Computed properties of Co5Ni (Cmmm)

The starting structure is a calculated one from the Alexandria database (agm003203648).

The geometry is from r2SCAN (our DFT code, 500 eV cutoff) under symmetry constraints. Values from the hybrid HSEsol (our DFT code) and PBEsol (our DFT code) follow a separate relaxation.

Computing times, on virtual CPUs of a shared AMD EPYC server
Method | k-points | One run
r2SCAN (our DFT code) | 12×12×11 | 1.9 min on 2 CPUs
r2SCAN (VASP) | 12×12×11 | not given
PBEsol (our DFT code) | 12×12×11 | 2.2 min on 1 CPU
v2-sregTM (VASP) | 12×12×11 | not given
r2SCAN+rVV10 (our DFT code) | 12×12×11 | 69 s on 2 CPUs
HSEsol (our DFT code) | 10×10×9 | 65 s on 16 CPUs
PBEsol+DMFT (w2dynamics) | 12×12×12 | not given
One run is the wall time to compute the 6-atom cell from scratch, at fixed geometry with those k-points, plus any analysis of its bands, orbitals and charges, which differs between methods. DMFT's k-points and times are for primitive cells, which can have fewer atoms, and one run covers its bands and all the iterations of its loop.

r2SCAN tends to overstate a metal's moments. HSEsol tends to make a metal's bands too wide and its moments too large, so a GGA is often nearer to measurement. HSEsol is HSE06's screened hybrid on PBEsol in place of PBE. The density of states is a broadened average over interpolated bands, and can be 20% or more from the value at the Fermi level itself. Bulk Co5Ni was computed with parallel spins. At its relaxed geometry under PBEsol, the lower of two antiparallel starts ends about 80 meV per magnetic atom higher, and no other order was tried. The k-mesh alone can make changes of about 3% in the density of states, so its trend here is hardly resolved.

data_Co5Ni
_symmetry_space_group_name_H-M 'Cmmm'
_symmetry_Int_Tables_number 65
_cell_length_a 3.51
_cell_length_b 10.479
_cell_length_c 3.514
_cell_angle_alpha 90
_cell_angle_beta 90
_cell_angle_gamma 90
loop_
_atom_site_label
_atom_site_fract_x
_atom_site_fract_y
_atom_site_fract_z
Co1 0 0 0
Co2 0 0.3336 0
Co3 0 0.1667 0.5
Ni1 0 0.5 0.5

Property | r2SCAN | HSEsol | PBEsol
Formation energy (eV/atom) | −0.019 | n/a | 0.012
Spin moment per atom (μB) | 1.67 | 1.72 | 1.45
Volume per atom (Å³) | 10.77 | 10.93 | 10.40
Bulk modulus (GPa) | n/a | n/a | 241
Density of states at E_F (states/eV per atom) | 0.84 | 0.34 | 1.11

It has no band gap in r2SCAN, and the states at the Fermi level are mainly Co d. It has none in HSEsol either. The machine-learned potential SevenNet-0 disagrees on the bulk modulus, giving 151 GPa. The force field EAM disagrees on the bulk modulus, giving 177 GPa. The hybrid HSE06 in our DFT code has no result, as it relaxes the parent to another structure. Dynamical mean-field theory (PBEsol+DMFT in w2dynamics; U = 7.3 eV and J = 0.88 eV on Co d; U = 8.5 eV and J = 0.93 eV on Ni d) describes the paramagnet at 600 K. Such results depend on U and J. The paramagnet is a Fermi liquid. It has a mass enhancement of 2.5 and unscreened d moments of up to 1.0 μB.

At 0 K, PBEsol finds no imaginary vibration at the zone centre.